Relaxed structures: CsAuSe3

Shear strain was applied to CsAuSe3 between [001] and [010]. The strain is the decrease of the right angle between them, in hundredths of a radian. Only the atoms relaxed in the strained cells.

CsAuSe3 (C2/c), relaxed in PBEsol:
{"group": "C2/c", "cell": {"a": 6.511, "b": 13.15, "c": 7.548, "beta": 110.88}, "sites": [["Au", "4e", 0, 0.4322, 0.75], ["Cs", "4e", 0, 0.1535, 0.75], ["Se", "4e", 0, 0.197, 0.25], ["Se", "8f", 0.2173, 0.4155, 0.5495]]}

CsAuSe3 (C2/c), +1.2% shear strain between [001] and [010], relaxed in PBEsol:
{"group": "P-1", "cell": {"a": 6.512, "b": 7.324, "c": 7.548, "alpha": 81.51, "beta": 69.13, "gamma": 63.85}, "sites": [["Au", "2i", 0.4314, 0.1355, 0.2513], ["Cs", "2i", 0.1532, 0.6929, 0.2484], ["Se", "2i", 0.1976, 0.6061, 0.7473], ["Se", "2i", 0.1981, 0.1686, 0.0506], ["Se", "2i", 0.3674, 0.8309, 0.5485]]}

CsAuSe3 (C2/c), +1.2% shear strain between [001] and [010], relaxed in r2SCAN:
{"group": "P-1", "cell": {"a": 6.626, "b": 7.629, "c": 7.715, "alpha": 81.89, "beta": 69.52, "gamma": 64.51}, "sites": [["Au", "2i", 0.4245, 0.1497, 0.2509], ["Cs", "2i", 0.1508, 0.6975, 0.2487], ["Se", "2i", 0.1915, 0.171, 0.061], ["Se", "2i", 0.1919, 0.6173, 0.7476], ["Se", "2i", 0.3632, 0.8285, 0.5595]]}

CsAuSe3 (C2/c), +2.4% shear strain between [001] and [010], relaxed in PBEsol:
{"group": "P-1", "cell": {"a": 6.512, "b": 7.312, "c": 7.548, "alpha": 82.12, "beta": 69.12, "gamma": 64.05}, "sites": [["Au", "2i", 0.4308, 0.1354, 0.2526], ["Cs", "2i", 0.1533, 0.6929, 0.2464], ["Se", "2i", 0.1981, 0.1686, 0.0518], ["Se", "2i", 0.1982, 0.6061, 0.7443], ["Se", "2i", 0.3675, 0.831, 0.5473]]}

CsAuSe3 (C2/c), +2.4% shear strain between [001] and [010], relaxed in r2SCAN:
{"group": "P-1", "cell": {"a": 6.626, "b": 7.617, "c": 7.716, "alpha": 82.5, "beta": 69.52, "gamma": 64.71}, "sites": [["Au", "2i", 0.424, 0.1497, 0.252], ["Cs", "2i", 0.1505, 0.6974, 0.2472], ["Se", "2i", 0.1915, 0.1709, 0.0619], ["Se", "2i", 0.1923, 0.6173, 0.745], ["Se", "2i", 0.3632, 0.8285, 0.5586]]}

CsAuSe3 (C2/c), +3.6% shear strain between [001] and [010], relaxed in PBEsol:
{"group": "P-1", "cell": {"a": 6.512, "b": 7.3, "c": 7.549, "alpha": 82.73, "beta": 69.12, "gamma": 64.25}, "sites": [["Au", "2i", 0.4301, 0.1353, 0.2539], ["Cs", "2i", 0.1531, 0.6928, 0.2447], ["Se", "2i", 0.198, 0.1682, 0.0529], ["Se", "2i", 0.1988, 0.6062, 0.7415], ["Se", "2i", 0.3676, 0.831, 0.5462]]}

CsAuSe3 (C2/c), +3.6% shear strain between [001] and [010], relaxed in r2SCAN:
{"group": "P-1", "cell": {"a": 6.626, "b": 7.605, "c": 7.716, "alpha": 83.12, "beta": 69.52, "gamma": 64.91}, "sites": [["Au", "2i", 0.4234, 0.1496, 0.253], ["Cs", "2i", 0.1502, 0.6973, 0.2458], ["Se", "2i", 0.1915, 0.1706, 0.0627], ["Se", "2i", 0.1928, 0.6174, 0.7425], ["Se", "2i", 0.3634, 0.8285, 0.5578]]}
